Relaxed structures: CdZn2Te3

In CdZn2Te3, one Zn atom in 10 was replaced by Li or B. All runs used one cell of 30 atoms, in which the atoms and the lattice relaxed.

CdZn2Te3 (Cm), relaxed in r2SCAN:
{"group": "Cm", "cell": {"a": 7.674, "b": 13.271, "c": 4.409, "beta": 125.05}, "sites": [["Cd", "2a", 0.0026, 0, 0.5028], ["Te", "2a", 0.2234, 0.5, 0.7236], ["Te", "4b", 0.2621, 0.1746, 0.7621], ["Zn", "4b", 0.4998, 0.1691, 0.4997]]}

CdZn2Te3 (Cm), relaxed in r2SCAN+rVV10:
{"group": "Cm", "cell": {"a": 7.631, "b": 13.197, "c": 4.382, "beta": 125.03}, "sites": [["Cd", "2a", 0.0031, 0, 0.5031], ["Te", "2a", 0.2233, 0.5, 0.7233], ["Te", "4b", 0.2622, 0.1747, 0.7622], ["Zn", "4b", 0.4996, 0.1691, 0.4996]]}

Li substituting for Zn in CdZn2Te3 (Cm), 1 in 10, relaxed in r2SCAN:
30
Lattice="-6.614 -6.6527 -3.1627 6.6131 -6.6503 3.1593 -8.7828 0.0011 6.247" pbc="T T T"
Te -4.4 -8.976 -1.526
Te -4.366 -4.331 -1.518
Zn -6.597 -8.902 -0.023
Zn -2.23 -8.897 0.005
Zn -6.576 -4.375 -0.033
Zn -2.165 -4.432 -0.003
Te -10.981 -6.656 1.346
Te -2.214 -6.662 1.424
Te 2.245 -6.67 1.42
Te -6.609 -6.64 1.356
Te -2.158 -2.324 1.622
Te -2.202 -10.967 1.656
Zn -4.452 -11.038 3.12
Cd -13.21 -6.636 3.095
Zn -4.377 -2.255 3.093
Cd -4.447 -6.67 3.171
Cd 0.021 -6.693 3.158
Cd -8.803 -6.612 3.155
Cd 4.458 -6.625 3.184
Te -4.443 -8.985 4.739
Te 0.079 -8.984 4.764
Te -8.815 -8.948 4.755
Te -8.769 -4.335 4.776
Te -4.38 -4.324 4.769
Te -0.011 -4.346 4.757
Zn -6.603 -8.902 6.225
Li -2.202 -8.894 6.24
Zn -6.606 -4.435 6.256
Zn -2.197 -4.396 6.312
Te -2.156 -6.62 7.672

Li substituting for Zn in CdZn2Te3 (Cm), 1 in 10, relaxed in PBEsol:
30
Lattice="-6.5561 -6.5909 -3.1343 6.5547 -6.5876 3.1303 -8.7026 0.001 6.184" pbc="T T T"
Te -4.362 -8.889 -1.517
Te -4.329 -4.293 -1.506
Zn -6.538 -8.818 -0.025
Zn -2.213 -8.813 0.003
Zn -2.146 -4.392 -0.005
Zn -6.519 -4.335 -0.034
Te -10.881 -6.594 1.337
Te -6.55 -6.578 1.347
Te -2.193 -6.6 1.414
Te 2.227 -6.606 1.412
Te -2.182 -10.868 1.639
Te -2.139 -2.299 1.603
Zn -4.413 -10.938 3.086
Cd -13.091 -6.573 3.061
Cd -4.406 -6.608 3.138
Cd 0.022 -6.632 3.127
Cd -8.723 -6.548 3.125
Zn -4.336 -2.232 3.063
Cd 4.421 -6.562 3.153
Te -8.736 -8.861 4.704
Te -4.397 -8.899 4.694
Te 0.071 -8.898 4.726
Te -8.689 -4.283 4.717
Te -4.338 -4.287 4.72
Te -0.01 -4.31 4.708
Zn -6.545 -8.817 6.164
Li -2.184 -8.809 6.171
Zn -6.545 -4.394 6.191
Zn -2.175 -4.357 6.25
Te -2.132 -6.57 7.594

B substituting for Zn in CdZn2Te3 (Cm), 1 in 10, relaxed in r2SCAN:
30
Lattice="-6.5648 -6.6309 -3.1466 6.56 -6.6041 3.1002 -8.7417 0.0189 6.2296" pbc="T T T"
Te -4.388 -8.925 -1.519
Te -4.417 -4.29 -1.48
Zn -2.157 -8.849 -0.055
Zn -2.181 -4.306 -0.073
Zn -6.592 -8.851 -0.033
Zn -6.607 -4.384 0.045
Te -2.14 -6.582 1.302
Te -10.953 -6.617 1.385
Te -6.522 -6.639 1.414
Te 2.133 -6.578 1.35
Te -2.167 -10.94 1.564
Te -2.233 -2.284 1.623
Cd 4.384 -6.61 3.04
Zn -4.317 -10.981 3.103
Cd -13.191 -6.585 3.097
Cd -8.746 -6.607 3.126
Cd -4.278 -6.64 3.133
Zn -4.444 -2.22 3.13
Cd -0.038 -6.622 3.175
Te -8.754 -4.132 4.567
Te -8.69 -8.953 4.702
Te -4.368 -4.31 4.735
Te -4.167 -8.938 4.837
Te 0.033 -4.285 4.766
Te -0.211 -8.932 4.857
B -2.192 -8.857 6.21
Zn -6.495 -8.812 6.214
Zn -2.17 -4.421 6.228
Zn -6.593 -4.301 6.171
Te -2.182 -6.806 7.459

B substituting for Zn in CdZn2Te3 (Cm), 1 in 10, relaxed in PBEsol:
30
Lattice="-6.5065 -6.5801 -3.1256 6.501 -6.5451 3.0633 -8.6634 0.0259 6.1715" pbc="T T T"
Te -4.349 -8.852 -1.512
Te -4.389 -4.26 -1.471
Zn -2.127 -8.774 -0.071
Zn -2.168 -4.259 -0.083
Zn -6.54 -8.775 -0.044
Zn -6.556 -4.355 0.049
Te -2.11 -6.521 1.272
Te 2.096 -6.516 1.33
Te -10.861 -6.559 1.371
Te -6.454 -6.59 1.407
Te -2.14 -10.859 1.522
Te -2.224 -2.258 1.605
Cd 4.336 -6.556 2.99
Zn -4.263 -10.885 3.058
Cd -4.22 -6.575 3.096
Cd -13.08 -6.528 3.065
Cd -8.669 -6.548 3.086
Zn -4.414 -2.194 3.105
Cd -0.047 -6.553 3.15
Te -8.681 -4.082 4.503
Te -8.599 -8.877 4.64
Te -4.327 -4.275 4.687
Te 0.04 -4.241 4.725
Te -4.105 -8.855 4.79
Te -0.23 -8.851 4.809
B -2.174 -8.779 6.139
Zn -6.429 -8.726 6.149
Zn -6.539 -4.248 6.104
Zn -2.149 -4.387 6.165
Te -2.163 -6.768 7.374

B substituting for Zn in CdZn2Te3 (Cm), 1 in 10, relaxed in r2SCAN+rVV10:
30
Lattice="-6.5271 -6.5938 -3.1302 6.5222 -6.5678 3.0856 -8.6875 0.018 6.1907" pbc="T T T"
Te -4.363 -8.874 -1.511
Te -4.393 -4.261 -1.471
Zn -2.143 -8.799 -0.057
Zn -2.164 -4.28 -0.076
Zn -6.556 -8.801 -0.036
Zn -6.57 -4.362 0.045
Te -2.122 -6.542 1.289
Te 2.115 -6.54 1.343
Te -10.89 -6.579 1.375
Te -6.48 -6.604 1.407
Te -2.152 -10.88 1.552
Te -2.222 -2.271 1.613
Cd 4.357 -6.574 3.023
Zn -4.29 -10.919 3.083
Cd -8.695 -6.573 3.11
Cd -4.246 -6.605 3.116
Cd -13.115 -6.544 3.081
Zn -4.419 -2.208 3.112
Cd -0.04 -6.587 3.166
Te -8.699 -4.111 4.538
Te -8.634 -8.909 4.673
Te -4.339 -4.288 4.708
Te 0.036 -4.259 4.74
Te -4.141 -8.889 4.806
Te -0.207 -8.886 4.832
Zn -6.553 -4.278 6.133
Zn -6.451 -8.761 6.172
B -2.176 -8.809 6.175
Zn -2.155 -4.404 6.192
Te -2.165 -6.77 7.415
